Relaxed structures: SnSTe

In SnSTe, every Sn atom was replaced by V or Hf. Each began in the structure of SnSTe, and the atoms and the lattice relaxed within its symmetry.

SnSTe (P3m1), relaxed in rVV10 (our DFT code):
{"group": "P3m1", "cell": {"a": 3.968, "c": 12.316}, "sites": [["S", "1a", 0, 0, 0.7696], ["S", "1b", "1/3", "2/3", 0.9805], ["Sn", "1a", 0, 0, 0.0967], ["Sn", "1c", "2/3", "1/3", 0.654], ["Te", "1b", "1/3", "2/3", 0.4956], ["Te", "1c", "2/3", "1/3", 0.2536]]}

SnSTe (P3m1), relaxed in LDA (GPAW):
{"group": "P3m1", "cell": {"a": 3.827, "c": 11.849}, "sites": [["S", "1a", 0, 0, 0.771], ["S", "1b", "1/3", "2/3", 0.9791], ["Sn", "1a", 0, 0, 0.0981], ["Sn", "1c", "2/3", "1/3", 0.6526], ["Te", "1b", "1/3", "2/3", 0.4922], ["Te", "1c", "2/3", "1/3", 0.2571]]}

SnSTe (P3m1), relaxed in HSE06+D3(BJ) (our DFT code):
{"group": "P3m1", "cell": {"a": 3.835, "c": 12.006}, "sites": [["S", "1a", 0, 0, 0.765], ["S", "1b", "1/3", "2/3", 0.9848], ["Sn", "1a", 0, 0, 0.1005], ["Sn", "1c", "2/3", "1/3", 0.6499], ["Te", "1b", "1/3", "2/3", 0.4983], ["Te", "1c", "2/3", "1/3", 0.2515]]}

VSTe (P3m1), spin-polarized, relaxed in rVV10 (our DFT code):
{"group": "P3m1", "cell": {"a": 3.517, "c": 12.813}, "sites": [["S", "1a", 0, 0, 0.759], ["S", "1b", "1/3", "2/3", 0.9908], ["Te", "1b", "1/3", "2/3", 0.517], ["Te", "1c", "2/3", "1/3", 0.233], ["V", "1a", 0, 0, 0.0846], ["V", "1c", "2/3", "1/3", 0.6656]]}

VSTe (P3m1), spin-polarized, relaxed in r2SCAN+D3(BJ) (our DFT code):
{"group": "P3m1", "cell": {"a": 3.462, "c": 12.917}, "sites": [["S", "1a", 0, 0, 0.759], ["S", "1b", "1/3", "2/3", 0.991], ["Te", "1b", "1/3", "2/3", 0.5167], ["Te", "1c", "2/3", "1/3", 0.2331], ["V", "1a", 0, 0, 0.0839], ["V", "1c", "2/3", "1/3", 0.6663]]}

VSTe (P3m1), spin-polarized, relaxed in HSE06+D3(BJ) (our DFT code) (doubtful):
{"group": "P3m1", "cell": {"a": 3.398, "c": 12.688}, "sites": [["S", "1a", 0, 0, 0.7624], ["S", "1b", "1/3", "2/3", 0.9875], ["Te", "1b", "1/3", "2/3", 0.5081], ["Te", "1c", "2/3", "1/3", 0.2418], ["V", "1a", 0, 0, 0.083], ["V", "1c", "2/3", "1/3", 0.6672]]}

HfSTe (P3m1), relaxed in rVV10 (our DFT code):
{"group": "P3m1", "cell": {"a": 3.837, "c": 12.786}, "sites": [["Hf", "1a", 0, 0, 0.0924], ["Hf", "1c", "2/3", "1/3", 0.6576], ["S", "1a", 0, 0, 0.7587], ["S", "1b", "1/3", "2/3", 0.9914], ["Te", "1b", "1/3", "2/3", 0.5078], ["Te", "1c", "2/3", "1/3", 0.2421]]}

HfSTe (P3m1), relaxed in LDA (GPAW):
{"group": "P3m1", "cell": {"a": 3.696, "c": 12.468}, "sites": [["Hf", "1a", 0, 0, 0.0944], ["Hf", "1c", "2/3", "1/3", 0.6556], ["S", "1a", 0, 0, 0.7598], ["S", "1b", "1/3", "2/3", 0.9903], ["Te", "1b", "1/3", "2/3", 0.5036], ["Te", "1c", "2/3", "1/3", 0.2464]]}

HfSTe (P3m1), relaxed in r2SCAN+D3(BJ) (our DFT code):
{"group": "P3m1", "cell": {"a": 3.801, "c": 12.808}, "sites": [["Hf", "1a", 0, 0, 0.0941], ["Hf", "1c", "2/3", "1/3", 0.6559], ["S", "1a", 0, 0, 0.756], ["S", "1b", "1/3", "2/3", 0.9941], ["Te", "1b", "1/3", "2/3", 0.5099], ["Te", "1c", "2/3", "1/3", 0.24]]}

HfSTe (P3m1), relaxed in HSE06+D3(BJ) (our DFT code):
{"group": "P3m1", "cell": {"a": 3.755, "c": 12.264}, "sites": [["Hf", "1a", 0, 0, 0.096], ["Hf", "1c", "2/3", "1/3", 0.6541], ["S", "1a", 0, 0, 0.7599], ["S", "1b", "1/3", "2/3", 0.9901], ["Te", "1b", "1/3", "2/3", 0.5015], ["Te", "1c", "2/3", "1/3", 0.2483]]}

VSTe (P3m1), held on the lattice of SnSTe, spin-polarized, relaxed in rVV10 (our DFT code):
{"group": "P3m1", "cell": {"a": 3.968, "c": 12.317}, "sites": [["S", "1a", 0, 0, 0.7209], ["S", "1b", "1/3", "2/3", 0.0292], ["Te", "1b", "1/3", "2/3", 0.5062], ["Te", "1c", "2/3", "1/3", 0.2435], ["V", "1a", 0, 0, 0.0988], ["V", "1c", "2/3", "1/3", 0.6514]]}

VSTe (P3m1), held on the lattice of SnSTe, spin-polarized, relaxed in LDA (GPAW):
{"group": "P3m1", "cell": {"a": 3.827, "c": 11.848}, "sites": [["S", "1a", 0, 0, 0.7081], ["S", "1b", "1/3", "2/3", 0.042], ["Te", "1b", "1/3", "2/3", 0.4941], ["Te", "1c", "2/3", "1/3", 0.2554], ["V", "1a", 0, 0, 0.1112], ["V", "1c", "2/3", "1/3", 0.6392]]}

VSTe (P3m1), held on the lattice of SnSTe, spin-polarized, relaxed in r2SCAN+D3(BJ) (our DFT code):
{"group": "P3m1", "cell": {"a": 3.886, "c": 12.572}, "sites": [["S", "1a", 0, 0, 0.7249], ["S", "1b", "1/3", "2/3", 0.025], ["Te", "1b", "1/3", "2/3", 0.5127], ["Te", "1c", "2/3", "1/3", 0.2372], ["V", "1a", 0, 0, 0.0953], ["V", "1c", "2/3", "1/3", 0.6549]]}

VSTe (P3m1), held on the lattice of SnSTe, spin-polarized, relaxed in HSE06+D3(BJ) (our DFT code):
{"group": "P3m1", "cell": {"a": 3.835, "c": 12.003}, "sites": [["S", "1a", 0, 0, 0.7199], ["S", "1b", "1/3", "2/3", 0.0302], ["Te", "1b", "1/3", "2/3", 0.4876], ["Te", "1c", "2/3", "1/3", 0.2614], ["V", "1a", 0, 0, 0.1084], ["V", "1c", "2/3", "1/3", 0.6426]]}
